MgZnZr2Rh2 (Imma)

This crystal was built from MgZrRh (P4/nmm) by replacing 50% of the Mg by Zn in an ordered pattern.

The geometry is from r2SCAN (500 eV cutoff) under symmetry constraints. Values from the hybrid HSE06 and PBEsol follow a separate relaxation.

Computing times, on virtual CPUs of a shared AMD EPYC server
Method | k-points | One run
r2SCAN | 6×6×6 | 98 s on 1 CPU
PBEsol | 6×6×6 | 63 s on 1 CPU
r2SCAN+rVV10 | 6×6×6 | 67 s on 1 CPU
HSE06 | 6×6×6 | 88 s on 8 CPUs
HSEsol | 6×6×6 | 89 s on 8 CPUs
One run is the wall time to compute the 12-atom cell from scratch, at fixed geometry with those k-points, plus any analysis of its bands, orbitals and charges, which differs between methods.

HSE06 tends to make a metal's bands too wide and its moments too large, so a GGA is often nearer to measurement. The density of states is a broadened average over interpolated bands, and can be 20% or more from the value at the Fermi level itself.

Formation energy (eV/atom): r2SCAN gives −0.541, HSE06 gives −0.636, PBEsol gives −0.508
Volume per atom (Å³): r2SCAN gives 17.05, HSE06 gives 17.06, PBEsol gives 16.69
Bulk modulus (GPa): PBEsol gives 124
Density of states within 0.4 eV of E_F (states/eV per atom): r2SCAN gives 0.59, HSE06 gives 0.45, PBEsol gives 0.61
Shear modulus (GPa): PBEsol gives 58
Debye temperature from elasticity (K): PBEsol gives 351

It has no band gap in r2SCAN, and the states at the Fermi level are mainly Zr d and Rh d. It has none in HSE06 or HSEsol either.

At 0 K, r2SCAN finds no imaginary vibration at the zone centre. Its r2SCAN energy of mixing from MgZrRh and ZnZrRh in the P4/nmm structure is +5 meV/atom.

The crystal is orthorhombic (Imma). Its primitive cell in extended XYZ format, in Å:
12
Lattice="-3.2619 3.2619 0 -3.268 -3.268 0 3.265 0.0031 9.5962" pbc="T T T"
Zn -4.897 -0.005 0.744
Zn 0.002 1.632 8.852
Mg -1.632 -0.002 0.775
Mg -0.002 -1.632 8.822
Zr -4.897 -0.005 3.717
Zr -1.632 -0.002 3.778
Zr 0.002 1.632 5.879
Zr -0.002 -1.632 5.819
Rh 1.632 0.002 7.357
Rh -1.632 -0.002 7.355
Rh -3.267 -1.636 2.239
Rh -3.263 1.629 2.241